Relaxed structures: InSe

In InSe, one In atom in 16 was replaced by Ge or Pb. All runs used one cell of 32 atoms, in which the atoms and the lattice relaxed.

InSe (P63/mmc), relaxed in PBE+D3(BJ) (VASP):
{"group": "P6_3/mmc", "cell": {"a": 4.029, "c": 16.885}, "sites": [["In", "4f", "1/3", "2/3", 0.6673], ["Se", "4f", "1/3", "2/3", 0.0909]]}

Ge substituting for In in InSe (P63/mmc), 1 in 16, spin-polarized, relaxed in PBE+D3(BJ) (VASP):
{"group": "P3m1", "cell": {"a": 8.061, "c": 16.787}, "sites": [["Ge", "1a", 0, 0, 0.3403], ["In", "1a", 0, 0, 0.1722], ["In", "1c", "2/3", "1/3", 0.6663], ["In", "1c", "2/3", "1/3", 0.8331], ["In", "3d", 0.1668, 0.3337, 0.833], ["In", "3d", 0.167, 0.334, 0.6666], ["In", "3d", 0.5005, 0.0009, 0.166], ["In", "3d", 0.5022, 0.0044, 0.3319], ["Se", "1a", 0, 0, 0.5903], ["Se", "1a", 0, 0, 0.9094], ["Se", "1c", "2/3", "1/3", 0.089], ["Se", "1c", "2/3", "1/3", 0.4118], ["Se", "3d", 0.0004, 0.5002, 0.91], ["Se", "3d", 0.0005, 0.5002, 0.5892], ["Se", "3d", 0.1638, 0.3277, 0.4076], ["Se", "3d", 0.1656, 0.3312, 0.0915]]}

Pb substituting for In in InSe (P63/mmc), 1 in 16, spin-polarized, relaxed in PBE+D3(BJ) (VASP):
{"group": "P3m1", "cell": {"a": 8.11, "c": 16.86}, "sites": [["In", "1a", 0, 0, 0.1511], ["In", "1c", "2/3", "1/3", 0.6677], ["In", "1c", "2/3", "1/3", 0.8334], ["In", "3d", 0.0006, 0.5003, 0.1677], ["In", "3d", 0.0021, 0.501, 0.3339], ["In", "3d", 0.1668, 0.3337, 0.6674], ["In", "3d", 0.167, 0.3339, 0.8333], ["Pb", "1a", 0, 0, 0.3336], ["Se", "1a", 0, 0, 0.5917], ["Se", "1a", 0, 0, 0.9088], ["Se", "1c", "2/3", "1/3", 0.0926], ["Se", "1c", "2/3", "1/3", 0.4083], ["Se", "3d", 0, 0.5, 0.9092], ["Se", "3d", 0.1731, 0.3462, 0.087], ["Se", "3d", 0.1737, 0.3474, 0.4142], ["Se", "3d", 0.5002, 0.0004, 0.5916]]}
